Trigonal MgCd2CoO4 from first principles

MgCd2CoO4 was built from MgCd2ZnO4 (P3m1; itself made from ZnO by substitution) by replacing Zn by Co.

Structure relaxed by PBE in our DFT code. Also run on that structure: PBEsol+U (VASP; U = 3.32 eV on Co d, U = 4 eV on Cu d, U = 7.5 eV on Zn d). Relaxed separately: the machine-learned potential MACE-MPA-0.

Computing times, on virtual CPUs of a shared Intel Xeon (Granite Rapids) server
Method | k-points | One run
PBE (our DFT code) | 13×13×4 | 2.8 min on 2 CPUs
r2SCAN (our DFT code) | 13×13×4 | 2.4 min on 4 CPUs
MACE-MPA-0 | n/a | under 1 s on 1 CPU
One run is the wall time to compute the 8-atom cell from scratch, at fixed geometry with those k-points, plus any analysis of its bands, orbitals and charges, which differs between methods.

PBE often misses the gap of magnetic compounds like this one. Bulk MgCd2CoO4 was computed with parallel spins. At its relaxed geometry under PBE, the lower of two antiparallel starts ends about 40 meV per magnetic atom lower, so the moment, gap and stability given are not the ground state's.

data_MgCd2CoO4
_symmetry_space_group_name_H-M 'P3m1'
_symmetry_Int_Tables_number 156
_cell_length_a 3.412
_cell_length_b 3.412
_cell_length_c 11.377
_cell_angle_alpha 90
_cell_angle_beta 90
_cell_angle_gamma 120
loop_
_atom_site_label
_atom_site_fract_x
_atom_site_fract_y
_atom_site_fract_z
O1 0.3333 0.6667 0.4205
O2 0 0 0.2032
O3 0.3333 0.6667 0.9235
O4 0 0 0.7
Mg1 0.3333 0.6667 0.7507
Co1 0.3333 0.6667 0.2513
Cd1 0 0 0.0062
Cd2 0 0 0.5051

At 0 K, MACE-MPA-0 finds no imaginary vibration in a supercell of 32 atoms.

Property | Method and value
Formation energy (eV/atom) | PBE gives −1.256
Spin moment per atom (μB) | PBE gives 0.38, PBEsol+U gives 0.37
Volume per atom (Å³) | PBE gives 14.34, MACE-MPA-0 gives 14.47
Bulk modulus (GPa) | MACE-MPA-0 gives 101

It has no band gap in PBE, and the states at the Fermi level are mainly Co d.